Trigonal Ba3Zn2 from first principles

Ba3Zn2 was built from Ba3Mg2 (P-3m1) by replacing Mg by Zn.

Structure relaxed by r2SCAN in our DFT code. Relaxed separately: PBEsol (our DFT code).

Computing times, on virtual CPUs of a shared AMD EPYC server
Method | k-points | One run
r2SCAN (our DFT code) | 8×8×5 | 27 s on 1 CPU
PBEsol (our DFT code) | 8×8×5 | 29 s on 1 CPU
rSCAN (GPAW) | 8×8×5 | not given
One run is the wall time to compute the 5-atom cell from scratch, at fixed geometry with those k-points, plus any analysis of its bands, orbitals and charges, which differs between methods.

The plasma energy is the unscreened one, from the bands' slopes on the Fermi surface, which was sampled on a fine grid of its own, and not on the k-mesh. It is not the plasmon's energy, which is shifted by transitions between bands. Among metals that have been measured, Drude fits to optical data mostly come within 10% of such values for simple and noble metals. They are up to about 40% lower for transition metals and their compounds, and lower still for strongly correlated ones. The mean over directions is a root mean square. The resistivity is only the part that phonons cause in a perfect, ordered crystal, by the Boltzmann equation with harmonic phonons and no thermal expansion. In tests, half of 74 compounds measured 1.1 to 2 times r2SCAN's value, or 1.2 to 2.1 times PBEsol's, in part from their defects. A quarter measured more, carbides often several times as much, and a few about a third less than was computed. With a mean free path under about 3 nm a real metal's resistivity begins to saturate. That is left out, and may be why PBEsol puts titanium's and vanadium's about 25% high. Vanadium's is 60% high in r2SCAN, which makes its coupling too strong. The mean over directions is the inverse of the mean conductivity, and is near a polycrystal's value.

Property | r2SCAN | PBEsol
Formation energy (eV/atom) | −0.100 | −0.060
Volume per atom (Å³) | 40.43 | 37.89
Resistivity from phonons at 300 K (mean over directions), in μΩ cm | 135 | n/a
Drude plasma energy (mean over directions), in eV | 3.04 | 3.23

It has no band gap in r2SCAN, and the states at the Fermi level are mainly Ba d and Zn p. Local-orbital WC in the program SIESTA disagrees on the formation energy, giving 0.180 eV/atom. TM in the program VASP has no result, as its relaxation didn't settle in 14 steps.

At 0 K, r2SCAN finds no imaginary vibration in a supercell of 40 atoms.

The crystal is trigonal (P-3m1). Its primitive cell in POSCAR format:
Ba3Zn2
1.0
5.7779 0 0
-2.889 5.0038 0
0 0 6.9928
Zn Ba
2 3
Direct
0.3333 0.6667 0.8461
0.6667 0.3333 0.1539
0 0 0
0.3333 0.6667 0.3245
0.6667 0.3333 0.6755